Relaxed structures: La6UO12

Biaxial strain was applied to La6UO12 in the (0001) plane. Positive strain is tensile. The atoms and the rest of the lattice relaxed, so that the only stress is the imposed one.

La6UO12 (R-3), relaxed in r2SCAN:
{"group": "R-3", "cell": {"a": 10.479, "c": 9.993}, "sites": [["La", "18f", 0.0437, 0.7904, 0.6465], ["O", "18f", 0.0351, 0.8096, 0.4025], ["O", "18f", 0.0404, 0.8512, 0.8934], ["U", "3a", 0, 0, 0]]}

La6UO12 (R-3), relaxed in LDA+SOC:
{"group": "R-3", "cell": {"a": 10.306, "c": 9.818}, "sites": [["La", "18f", 0.0445, 0.7907, 0.647], ["O", "18f", 0.0365, 0.8103, 0.4032], ["O", "18f", 0.0417, 0.8502, 0.8942], ["U", "3a", 0, 0, 0]]}

La6UO12 (R-3), +0.5% biaxial strain in the (0001) plane, relaxed in r2SCAN:
{"group": "R-3", "cell": {"a": 10.53, "c": 9.955}, "sites": [["La", "18f", 0.0436, 0.7903, 0.6465], ["O", "18f", 0.0347, 0.8094, 0.4021], ["O", "18f", 0.0397, 0.8511, 0.8933], ["U", "3a", 0, 0, 0]]}

La6UO12 (R-3), +0.5% biaxial strain in the (0001) plane, relaxed in PBEsol:
{"group": "R-3", "cell": {"a": 10.441, "c": 9.871}, "sites": [["La", "18f", 0.0438, 0.7902, 0.6464], ["O", "18f", 0.0354, 0.8097, 0.4025], ["O", "18f", 0.04, 0.85, 0.8936], ["U", "3a", 0, 0, 0]]}

La6UO12 (R-3), +1% biaxial strain in the (0001) plane, relaxed in r2SCAN:
{"group": "R-3", "cell": {"a": 10.582, "c": 9.917}, "sites": [["La", "18f", 0.0434, 0.7903, 0.6465], ["O", "18f", 0.0343, 0.8091, 0.4016], ["O", "18f", 0.0389, 0.8511, 0.8932], ["U", "3a", 0, 0, 0]]}

La6UO12 (R-3), +1% biaxial strain in the (0001) plane, relaxed in PBEsol:
{"group": "R-3", "cell": {"a": 10.493, "c": 9.833}, "sites": [["La", "18f", 0.0437, 0.7902, 0.6464], ["O", "18f", 0.0351, 0.8095, 0.402], ["O", "18f", 0.0392, 0.8499, 0.8935], ["U", "3a", 0, 0, 0]]}

La6UO12 (R-3), +1.5% biaxial strain in the (0001) plane, relaxed in r2SCAN:
{"group": "R-3", "cell": {"a": 10.635, "c": 9.88}, "sites": [["La", "18f", 0.0432, 0.7902, 0.6465], ["O", "18f", 0.0339, 0.8088, 0.4013], ["O", "18f", 0.0381, 0.851, 0.8931], ["U", "3a", 0, 0, 0]]}

La6UO12 (R-3), +1.5% biaxial strain in the (0001) plane, relaxed in PBEsol:
{"group": "R-3", "cell": {"a": 10.545, "c": 9.796}, "sites": [["La", "18f", 0.0435, 0.7901, 0.6464], ["O", "18f", 0.0347, 0.8092, 0.4016], ["O", "18f", 0.0384, 0.8499, 0.8934], ["U", "3a", 0, 0, 0]]}

La6UO12 (R-3), +1.5% biaxial strain in the (0001) plane, relaxed in LDA+SOC:
{"group": "R-3", "cell": {"a": 10.461, "c": 9.706}, "sites": [["La", "18f", 0.0441, 0.7904, 0.6469], ["O", "18f", 0.0354, 0.8098, 0.4016], ["O", "18f", 0.0396, 0.8501, 0.8941], ["U", "3a", 0, 0, 0]]}

La6UO12 (R-3), +1.5% biaxial strain in the (0001) plane, other dimensions held, relaxed in r2SCAN:
{"group": "R-3", "cell": {"a": 10.635, "c": 9.999}, "sites": [["La", "18f", 0.043, 0.7901, 0.6461], ["O", "18f", 0.0339, 0.8083, 0.4021], ["O", "18f", 0.0374, 0.8508, 0.8932], ["U", "3a", 0, 0, 0]]}

La6UO12 (R-3), +1.5% biaxial strain in the (0001) plane, other dimensions held, relaxed in PBEsol:
{"group": "R-3", "cell": {"a": 10.545, "c": 9.909}, "sites": [["La", "18f", 0.0432, 0.7899, 0.646], ["O", "18f", 0.0346, 0.8087, 0.4024], ["O", "18f", 0.0377, 0.8496, 0.8935], ["U", "3a", 0, 0, 0]]}
